Ag6MnFe2O6 (C2/c)

The starting structure is that of Na2MnO2 (C2/c), with the Mn on one of its sites replaced by Fe, and Na replaced by Ag.

Method
VASP relaxed the atoms and the lattice in PBE+U, with PBE PAW potentials (O, Mn_pv, Fe_pv, Ag), a 520 eV cutoff, Gaussian smearing of 0.05 eV, U = 3.9 eV on Mn d, U = 5.3 eV on Fe d and 3×3×4 k-points along the computed cell's own vectors. r2SCAN was run once at that geometry, with no U, from the same starting spins. The spins are collinear and spin–orbit coupling is left out, so no moment has an orbital part. An atom's moment is the part within a sphere round it, so the atoms' moments needn't add up to the cell's. In a test, such moments on V to Ni lay typically 0.2 to 0.4 μB from measured ordered moments. In a test, a search of spin orders like the one below ended with antiparallel spins for three in four known antiferromagnets, and with parallel ones for seven in eight ferromagnets.

Computing times, on virtual CPUs of a shared Intel Xeon server
Method | k-points | Work | Runs | Total CPU time
PBE+U (VASP) | 3×3×4 | 1 cell of 30 atoms, relaxed | 6 | 6.9 h
r2SCAN (VASP) | 3×3×4 | 1 cell of 30 atoms, fixed geometry | 1 | 2.1 h
A total includes any relaxation, mostly from another method's geometry, and further runs for band edges, spin states, other properties or references, whose cells and meshes can differ.

The atoms moved far, or the cell changed much in shape, as it relaxed. So its bonds may not be those of the starting structure. The PBE+U formation energy is against the pure elements, each relaxed by the same method but with no U on Mn or Fe. It includes the fitted corrections of Wang et al. (2021) that the Materials Project uses: −0.687 eV for each O, −1.668 eV for each Mn and −2.256 eV for each Fe. In a test on known compounds, such values lay typically 0.05 eV per atom from measured enthalpies, and over 0.18 in one case of ten. It doesn't show whether the crystal is stable against other compounds.

Results
Property | Method and value
Net spin moment of the 30-atom cell | PBE+U gives 0.00 μB, r2SCAN gives 0.00 μB
Formation energy | PBE+U gives −0.808 eV/atom
Volume | PBE+U gives 14.21 Å³ per atom

In PBE+U the state given has antiparallel spins that cancel, and a gap at the computed k-points. Its spins started with sizes of 5 μB on Mn and 5 μB on Fe. The crystal was first relaxed from a start with parallel spins, and two other patterns of signs were then tried at that geometry. The lower lay 72 meV per atom of Fe or Mn below the first state, so it was relaxed in its turn and is the one given. The first had parallel spins, with a net moment of 30.00 μB for this cell. An order that wasn't tried may lie lower. The relaxation kept the symmetry of the atoms and their starting spins. Any distortions of under 0.02 Å were then averaged out.

Structure
The crystal is monoclinic (C2/c). Its 30-atom cell in extended XYZ format, in Å:
30
Lattice="6.8178 -5.2847 0.6792 6.8178 5.2847 0.6792 -2.6133 0 5.6541" pbc="T T T"
O 6.247 -3.64 3.729
O 3.469 -3.64 6.11
O 4.775 3.64 3.283
O 7.554 3.64 0.902
O 8.867 0.1 4.764
O 0.848 0.1 5.075
O 10.174 -0.1 1.937
O 2.155 -0.1 2.248
O 4.007 -2.335 1.494
O 8.322 -2.335 2.692
O 2.7 2.335 4.321
O 7.016 2.335 5.519
Mn 4.858 2.322 4.92
Mn 6.164 -2.322 2.093
Fe 1.299 1.307 3.391
Fe 8.416 1.307 6.448
Fe 9.723 -1.307 3.621
Fe 2.606 -1.307 0.564
Ag 4.858 -5.103 4.92
Ag 6.164 5.103 2.093
Ag 6.164 1.988 2.093
Ag 4.858 -1.988 4.92
Ag 2.352 1.748 0.416
Ag 9.977 1.748 3.769
Ag 8.67 -1.748 6.596
Ag 1.045 -1.748 3.243
Ag 2.983 -0.008 5.832
Ag 8.039 0.008 1.18
Ag 4.289 0.008 3.005
Ag 6.733 -0.008 4.007

Spin moments in μB, in the same order of atoms:
PBE+U: −0.14 −0.14 0.14 0.14 0.03 0.03 −0.03 −0.03 0.02 0.02 −0.02 −0.02 4.53 −4.53 −4.20 −4.20 4.20 4.20 0.00 0.00 0.01 −0.01 0.00 0.00 0.00 0.00 0.00 0.00 0.00 0.00
r2SCAN: −0.20 −0.20 0.20 0.20 0.05 0.05 −0.05 −0.05 0.03 0.03 −0.03 −0.03 4.39 −4.39 −3.97 −3.97 3.97 3.97 −0.01 0.01 0.01 −0.01 0.00 0.00 0.00 0.00 0.00 0.00 0.00 0.00